Relaxed structures: GeS

In a sheet of GeS, every S atom was replaced by Se or Te. Each began in the structure of GeS, and the atoms and the in-plane lattice relaxed within its symmetry.

A sheet of GeTe, relaxed in PBEsol (VASP):
4
Lattice="4.1756 0 0 0 4.2447 0 0 0 15.968" pbc="T T F"
Te 3.132 4.074 6.466
Ge 1.044 1.756 6.808
Ge 3.132 3.878 9.16
Te 1.044 1.951 9.502
